Relaxed structures: Y3Pd2Mg

In Y3Pd2Mg, a fraction x of the Mg atoms was replaced by Ga. Every composition used one cell of 12 atoms with 2 of these sites, and the atoms and the lattice relaxed.

Y3Pd2Mg (P4/mmm), relaxed in r2SCAN (our DFT code):
{"group": "P4/mmm", "cell": {"a": 3.547, "c": 11.254}, "sites": [["Mg", "1d", 0.5, 0.5, 0.5], ["Pd", "2h", 0.5, 0.5, 0.1574], ["Y", "1a", 0, 0, 0], ["Y", "2g", 0, 0, 0.3019]]}

Y3Pd2Mg (P4/mmm), relaxed in PBEsol (our DFT code):
{"group": "P4/mmm", "cell": {"a": 3.523, "c": 11.015}, "sites": [["Mg", "1d", 0.5, 0.5, 0.5], ["Pd", "2h", 0.5, 0.5, 0.1579], ["Y", "1a", 0, 0, 0], ["Y", "2g", 0, 0, 0.3034]]}

Y3Pd2Mg (P4/mmm), relaxed in optPBE-vdW (VASP):
{"group": "P4/mmm", "cell": {"a": 3.59, "c": 10.992}, "sites": [["Mg", "1d", 0.5, 0.5, 0.5], ["Pd", "2h", 0.5, 0.5, 0.1602], ["Y", "1a", 0, 0, 0], ["Y", "2g", 0, 0, 0.3086]]}

Y3Pd2Mg (P4/mmm), relaxed in HSE06 (our DFT code):
{"group": "P4/mmm", "cell": {"a": 3.555, "c": 11.255}, "sites": [["Mg", "1d", 0.5, 0.5, 0.5], ["Pd", "2h", 0.5, 0.5, 0.1585], ["Y", "1a", 0, 0, 0], ["Y", "2g", 0, 0, 0.3026]]}

Y3Pd2Mg (P4/mmm), relaxed in HISS (our DFT code):
{"group": "P4/mmm", "cell": {"a": 3.555, "c": 11.307}, "sites": [["Mg", "1d", 0.5, 0.5, 0.5], ["Pd", "2h", 0.5, 0.5, 0.1582], ["Y", "1a", 0, 0, 0], ["Y", "2g", 0, 0, 0.3025]]}

Y3Pd2Mg (P4/mmm), relaxed in LDA (SIESTA):
{"group": "P4/mmm", "cell": {"a": 3.498, "c": 10.707}, "sites": [["Mg", "1d", 0.5, 0.5, 0.5], ["Pd", "2h", 0.5, 0.5, 0.1594], ["Y", "1a", 0, 0, 0], ["Y", "2g", 0, 0, 0.3068]]}

Y6Pd4MgGa (I4/mmm), relaxed in PBEsol (our DFT code):
{"group": "I4/mmm", "cell": {"a": 4.961, "c": 21.261}, "sites": [["Ga", "2b", 0, 0, 0.5], ["Mg", "2a", 0, 0, 0], ["Pd", "4e", 0, 0, 0.1656], ["Pd", "4e", 0, 0, 0.3292], ["Y", "4d", 0, 0.5, 0.25], ["Y", "8g", 0, 0.5, 0.0911]]}

Y6Pd4MgGa (I4/mmm), relaxed in optPBE-vdW (VASP):
{"group": "I4/mmm", "cell": {"a": 5.022, "c": 21.751}, "sites": [["Ga", "2b", 0, 0, 0.5], ["Mg", "2a", 0, 0, 0], ["Pd", "4e", 0, 0, 0.1644], ["Pd", "4e", 0, 0, 0.3287], ["Y", "4d", 0, 0.5, 0.25], ["Y", "8g", 0, 0.5, 0.0911]]}

Y6Pd4MgGa (I4/mmm), relaxed in HSE06 (our DFT code):
{"group": "I4/mmm", "cell": {"a": 4.988, "c": 21.962}, "sites": [["Ga", "2b", 0, 0, 0.5], ["Mg", "2a", 0, 0, 0], ["Pd", "4e", 0, 0, 0.1633], ["Pd", "4e", 0, 0, 0.3284], ["Y", "4d", 0, 0.5, 0.25], ["Y", "8g", 0, 0.5, 0.0922]]}

Y6Pd4MgGa (I4/mmm), relaxed in HISS (our DFT code):
{"group": "I4/mmm", "cell": {"a": 4.988, "c": 22.02}, "sites": [["Ga", "2b", 0, 0, 0.5], ["Mg", "2a", 0, 0, 0], ["Pd", "4e", 0, 0, 0.1631], ["Pd", "4e", 0, 0, 0.3285], ["Y", "4d", 0, 0.5, 0.25], ["Y", "8g", 0, 0.5, 0.0922]]}

Y6Pd4MgGa (I4/mmm), relaxed in LDA (SIESTA):
{"group": "I4/mmm", "cell": {"a": 4.91, "c": 20.944}, "sites": [["Ga", "2b", 0, 0, 0.5], ["Mg", "2a", 0, 0, 0], ["Pd", "4e", 0, 0, 0.1659], ["Pd", "4e", 0, 0, 0.3293], ["Y", "4d", 0, 0.5, 0.25], ["Y", "8g", 0, 0.5, 0.0908]]}

Y3Pd2Ga (P4/mmm), relaxed in PBEsol (our DFT code):
{"group": "P4/mmm", "cell": {"a": 3.475, "c": 10.538}, "sites": [["Ga", "1d", 0.5, 0.5, 0.5], ["Pd", "2h", 0.5, 0.5, 0.166], ["Y", "1a", 0, 0, 0], ["Y", "2g", 0, 0, 0.3265]]}

Y3Pd2Ga (P4/mmm), relaxed in optPBE-vdW (VASP):
{"group": "P4/mmm", "cell": {"a": 3.527, "c": 10.735}, "sites": [["Ga", "1d", 0.5, 0.5, 0.5], ["Pd", "2h", 0.5, 0.5, 0.1659], ["Y", "1a", 0, 0, 0], ["Y", "2g", 0, 0, 0.3266]]}

Y3Pd2Ga (P4/mmm), relaxed in HSE06 (our DFT code):
{"group": "P4/mmm", "cell": {"a": 3.513, "c": 10.733}, "sites": [["Ga", "1d", 0.5, 0.5, 0.5], ["Pd", "2h", 0.5, 0.5, 0.1678], ["Y", "1a", 0, 0, 0], ["Y", "2g", 0, 0, 0.3259]]}

Y3Pd2Ga (P4/mmm), relaxed in HISS (our DFT code):
{"group": "P4/mmm", "cell": {"a": 3.514, "c": 10.741}, "sites": [["Ga", "1d", 0.5, 0.5, 0.5], ["Pd", "2h", 0.5, 0.5, 0.1688], ["Y", "1a", 0, 0, 0], ["Y", "2g", 0, 0, 0.3267]]}
